Cubic KNa7Se4 from first principles

This crystal was modelled from Na2Se (Fm-3m) by replacing 12.5% of the Na by K in an ordered pattern.

PBEsol: plane-wave DFT (VASP), gave the structure
HSE06: hybrid DFT (VASP), at the PBEsol geometry
PET-OMAD-S: machine-learned potential, relaxed for itself

Computing times, on virtual CPUs of a shared Intel Xeon server
Method | k-points | One run
PBEsol (VASP) | 4×4×4 | 73 s on 1 CPU
HSE06 (VASP) | 2×2×2 | 5.9 min on 1 CPU
PET-OMAD-S | n/a | under 1 s on 1 CPU
One run is the wall time to compute the 12-atom cell from scratch, at fixed geometry with those k-points, plus any analysis of its bands, orbitals and charges, which differs between methods.

The thermal expansion is from quasi-harmonic theory to first order, for the perfect crystal. Against 85 measured crystals, PBEsol's mean coefficient was typically 8% off in insulators and 12% in metals, mostly too low, and one time in ten a quarter off or more. The phonons were computed in supercells, with k-meshes of their own. The learned potential's expansion is only a rough guide: typically 10% off PBEsol's, and at times a third or more.

{"space_group": "P-43m (No. 215)", "abc_angstrom": [6.893, 6.893, 6.893], "angles": [90, 90, 90], "sites": [["K", "1a", 0, 0, 0], ["Na", "3c", 0, 0.5, 0.5], ["Na", "1b", 0.5, 0.5, 0.5], ["Na", "3d", 0, 0, 0.5], ["Se", "4e", 0.2584, 0.2584, 0.7416]]}

Property | PBEsol | HSE06 | PET-OMAD-S
Band gap (eV) | 1.99 | 3.01 | n/a
Formation energy (eV/atom) | −1.026 | n/a | −1.027
Volume per atom (Å³) | 27.29 | n/a | 27.42
Mean linear thermal expansion coefficient at 300 K (10⁻⁶/K) | 27.0 | n/a | 30.5

In PBEsol the gap is direct in this ordered cell; the valence edge is mainly Se p; the conduction edge is mainly Na s and Se s.

At 0 K, PBEsol finds no imaginary vibration at the zone centre. Its PBEsol energy of mixing from Na2Se and K2Se in the Fm-3m structure is +20 meV/atom.